Relaxed structures: Mn5Ge

In Mn5Ge, every Ge atom was replaced by Si, Ga, Sn or Pb. Each began in the structure of Mn5Ge, and the atoms and the lattice relaxed within its symmetry.

Mn5Sn (Cmmm), held on the lattice of Mn5Ge, spin-polarized, relaxed in PBEsol:
{"group": "Cmmm", "cell": {"a": 3.719, "b": 9.72, "c": 3.692}, "sites": [["Mn", "2a", 0, 0, 0], ["Mn", "4i", 0, 0.3158, 0], ["Mn", "4j", 0, 0.1842, 0.5], ["Sn", "2c", 0, 0.5, 0.5]]}
